Relaxed structures: GaO

Hydrostatic pressure was applied to GaO. The atoms and the lattice relaxed at each pressure.

GaO (Immm), relaxed in revTPSS (VASP):
{"group": "Immm", "cell": {"a": 3.29, "b": 3.998, "c": 8.26}, "sites": [["Ga", "4i", 0, 0, 0.1464], ["O", "4j", 0, 0.5, 0.2244]]}

GaO (Immm), at 2 GPa, relaxed in r2SCAN (VASP):
{"group": "Immm", "cell": {"a": 3.27, "b": 3.95, "c": 8.188}, "sites": [["Ga", "4i", 0, 0, 0.1467], ["O", "4j", 0, 0.5, 0.2243]]}

GaO (Immm), at 2 GPa, relaxed in PBEsol (VASP):
{"group": "Immm", "cell": {"a": 3.244, "b": 3.972, "c": 8.187}, "sites": [["Ga", "4i", 0, 0, 0.1464], ["O", "4j", 0, 0.5, 0.2227]]}

GaO (Immm), at 4 GPa, relaxed in r2SCAN (VASP):
{"group": "Immm", "cell": {"a": 3.232, "b": 3.951, "c": 8.138}, "sites": [["Ga", "4i", 0, 0, 0.1466], ["O", "4j", 0, 0.5, 0.2216]]}

GaO (Immm), at 4 GPa, relaxed in PBEsol (VASP):
{"group": "Immm", "cell": {"a": 3.206, "b": 3.971, "c": 8.135}, "sites": [["Ga", "4i", 0, 0, 0.1463], ["O", "4j", 0, 0.5, 0.22]]}

GaO (Immm), at 8 GPa, relaxed in r2SCAN (VASP):
{"group": "Immm", "cell": {"a": 3.166, "b": 3.947, "c": 8.052}, "sites": [["Ga", "4i", 0, 0, 0.1462], ["O", "4j", 0, 0.5, 0.217]]}

GaO (Immm), at 8 GPa, relaxed in PBEsol (VASP):
{"group": "Immm", "cell": {"a": 3.137, "b": 3.965, "c": 8.043}, "sites": [["Ga", "4i", 0, 0, 0.146], ["O", "4j", 0, 0.5, 0.2152]]}

GaO (Immm), at 8 GPa, relaxed in revTPSS (VASP):
{"group": "Immm", "cell": {"a": 3.124, "b": 3.995, "c": 8.056}, "sites": [["Ga", "4i", 0, 0, 0.1458], ["O", "4j", 0, 0.5, 0.2127]]}
